Relaxed structures: Ge3SeTe2

In Ge3SeTe2, every Ge atom was replaced by Sn or Pb. Each began in the structure of Ge3SeTe2, and the atoms and the lattice relaxed within its symmetry.

Ge3SeTe2 (C2/m), unstable to distortion according to a learned potential, relaxed in SCAN (VASP):
{"group": "C2/m", "cell": {"a": 7.143, "b": 12.376, "c": 7.139, "beta": 109.52}, "sites": [["Ge", "4i", 0.2382, 0, 0.7397], ["Ge", "8j", 0.249, 0.171, 0.26], ["Se", "4h", 0, 0.1671, 0.5], ["Te", "2a", 0, 0, 0], ["Te", "2d", 0, 0.5, 0.5], ["Te", "4g", 0, 0.337, 0]]}

Sn3SeTe2 (C2/m), relaxed in r2SCAN (VASP):
{"group": "C2/m", "cell": {"a": 7.657, "b": 13.288, "c": 7.656, "beta": 109.58}, "sites": [["Se", "4h", 0, 0.169, 0.5], ["Sn", "4i", 0.2369, 0, 0.7397], ["Sn", "8j", 0.2487, 0.1718, 0.2614], ["Te", "2a", 0, 0, 0], ["Te", "2d", 0, 0.5, 0.5], ["Te", "4g", 0, 0.3384, 0]]}

Sn3SeTe2 (C2/m), relaxed in PBEsol (Quantum ESPRESSO):
{"group": "C2/m", "cell": {"a": 7.561, "b": 13.103, "c": 7.55, "beta": 109.57}, "sites": [["Se", "4h", 0, 0.1683, 0.5], ["Sn", "4i", 0.2351, 0, 0.7368], ["Sn", "8j", 0.2483, 0.1719, 0.2606], ["Te", "2a", 0, 0, 0], ["Te", "2d", 0, 0.5, 0.5], ["Te", "4g", 0, 0.3389, 0]]}

Pb3SeTe2 (C2/m), relaxed in r2SCAN (VASP):
{"group": "C2/m", "cell": {"a": 7.858, "b": 13.615, "c": 7.857, "beta": 109.52}, "sites": [["Pb", "4i", 0.2352, 0, 0.7374], ["Pb", "8j", 0.2482, 0.172, 0.2602], ["Se", "4h", 0, 0.1681, 0.5], ["Te", "2a", 0, 0, 0], ["Te", "2d", 0, 0.5, 0.5], ["Te", "4g", 0, 0.3381, 0]]}

Pb3SeTe2 (C2/m), relaxed in SCAN (VASP):
{"group": "C2/m", "cell": {"a": 7.817, "b": 13.544, "c": 7.817, "beta": 109.51}, "sites": [["Pb", "4i", 0.235, 0, 0.7372], ["Pb", "8j", 0.2481, 0.172, 0.2603], ["Se", "4h", 0, 0.1681, 0.5], ["Te", "2a", 0, 0, 0], ["Te", "2d", 0, 0.5, 0.5], ["Te", "4g", 0, 0.3381, 0]]}

Sn3SeTe2 (C2/m), held on the lattice of Ge3SeTe2, relaxed in r2SCAN (VASP):
{"group": "C2/m", "cell": {"a": 7.171, "b": 12.434, "c": 7.166, "beta": 109.53}, "sites": [["Se", "4h", 0, 0.1691, 0.5], ["Sn", "4i", 0.2323, 0, 0.7328], ["Sn", "8j", 0.2474, 0.172, 0.2592], ["Te", "2a", 0, 0, 0], ["Te", "2d", 0, 0.5, 0.5], ["Te", "4g", 0, 0.3405, 0]]}

Sn3SeTe2 (C2/m), held on the lattice of Ge3SeTe2, relaxed in PBEsol (Quantum ESPRESSO):
{"group": "C2/m", "cell": {"a": 7.095, "b": 12.291, "c": 7.084, "beta": 109.52}, "sites": [["Se", "4h", 0, 0.17, 0.5], ["Sn", "4i", 0.2297, 0, 0.73], ["Sn", "8j", 0.2465, 0.1723, 0.2583], ["Te", "2a", 0, 0, 0], ["Te", "2d", 0, 0.5, 0.5], ["Te", "4g", 0, 0.3418, 0]]}
